Relaxed structures: GeSi3

In GeSi3, every Ge atom was replaced by C or Sn. Each began in the structure of GeSi3, and the atoms and the lattice relaxed within its symmetry.

GeSi3 (R3m), relaxed in PBEsol (VASP):
{"group": "R3m", "cell": {"a": 3.88, "c": 38.005}, "sites": [["Ge", "3a", 0, 0, 0.313], ["Ge", "3a", 0, 0, 0.5619], ["Si", "3a", 0, 0, 0.0631], ["Si", "3a", 0, 0, 0.1251], ["Si", "3a", 0, 0, 0.3762], ["Si", "3a", 0, 0, 0.6249], ["Si", "3a", 0, 0, 0.812], ["Si", "3a", 0, 0, 0.8738]]}

CSi3 (R3m), relaxed in PBEsol (VASP):
{"group": "R3m", "cell": {"a": 3.327, "c": 35.71}, "sites": [["C", "3a", 0, 0, 0.306], ["C", "3a", 0, 0, 0.5704], ["Si", "3a", 0, 0, 0.0584], ["Si", "3a", 0, 0, 0.1225], ["Si", "3a", 0, 0, 0.359], ["Si", "3a", 0, 0, 0.6236], ["Si", "3a", 0, 0, 0.822], ["Si", "3a", 0, 0, 0.888]]}

SnSi3 (R3m), held on the lattice of GeSi3, relaxed in PBEsol (VASP):
{"group": "R3m", "cell": {"a": 3.881, "c": 37.983}, "sites": [["Si", "3a", 0, 0, 0.0653], ["Si", "3a", 0, 0, 0.1251], ["Si", "3a", 0, 0, 0.3824], ["Si", "3a", 0, 0, 0.6246], ["Si", "3a", 0, 0, 0.8081], ["Si", "3a", 0, 0, 0.8675], ["Sn", "3a", 0, 0, 0.317], ["Sn", "3a", 0, 0, 0.5599]]}
